Monoclinic Ca4PNBr2 from first principles

This crystal was built from Ca4PAsBr2 (P2/m) by replacing As by N.

Structure relaxed by r2SCAN in our DFT code. Also run on that structure: the hybrid HSE06 (our DFT code). Relaxed separately: PBEsol (our DFT code) and the machine-learned potential PET-OMAD-S.

Computing times, on virtual CPUs of a shared AMD EPYC server
Method | k-points | One run
r2SCAN (our DFT code) | 4×6×4 | 41 s on 1 CPU
PBEsol (our DFT code) | 4×6×4 | 25 s on 1 CPU
r2SCAN+SOC (our DFT code) | 4×6×4 | 58 s on 2 CPUs
mBEEF (VASP) | 4×6×4 | not given
HSE06 (our DFT code) | 2×3×2 | 30 s on 1 CPU
HISS (our DFT code) | 2×3×2 | 34 s on 1 CPU
PET-OMAD-S | n/a | under 1 s on 1 CPU
One run is the wall time to compute the 8-atom cell from scratch, at fixed geometry with those k-points, plus any analysis of its bands, orbitals and charges, which differs between methods.

The formation energy's elemental references include the Br2 molecule and orthorhombic P.

Property | Method and value
Band gap (eV) | r2SCAN gives 1.70, HSE06 gives 2.19, PBEsol gives 1.21
Formation energy (eV/atom) | r2SCAN gives −1.706, PBEsol gives −1.539, PET-OMAD-S gives −1.544
Volume per atom (Å³) | r2SCAN gives 23.75, PBEsol gives 23.01, PET-OMAD-S gives 22.97
Mean static permittivity | r2SCAN gives 16.9
Bulk modulus (GPa) | PBEsol gives 47, PET-OMAD-S gives 45
Harmonic-mean electron mass (m_e) | r2SCAN gives 0.510, PBEsol gives 0.470
Long-wavelength refractive index | r2SCAN gives 2.22
Shear modulus (GPa) | PBEsol gives 30, PET-OMAD-S gives 30
Debye temperature from elasticity (K) | PBEsol gives 349, PET-OMAD-S gives 347

In r2SCAN the gap is direct; the valence edge is mainly P p; the conduction edge is mainly Ca d.

At 0 K, r2SCAN finds no imaginary vibration at the zone centre.

The crystal is monoclinic (P2/m). Its primitive cell in extended XYZ format, in Å:
8
Lattice="6.8963 0 -0.0241 0 3.9615 0 -2.3199 0 6.964" pbc="T T T"
P 3.448 1.981 -0.012
Ca -0.24 0 5.639
Ca 4.817 0 1.301
Ca 1.02 1.981 1.304
Ca 3.556 1.981 5.636
N 0 0 0
Br -1.16 1.981 3.482
Br 2.288 0 3.47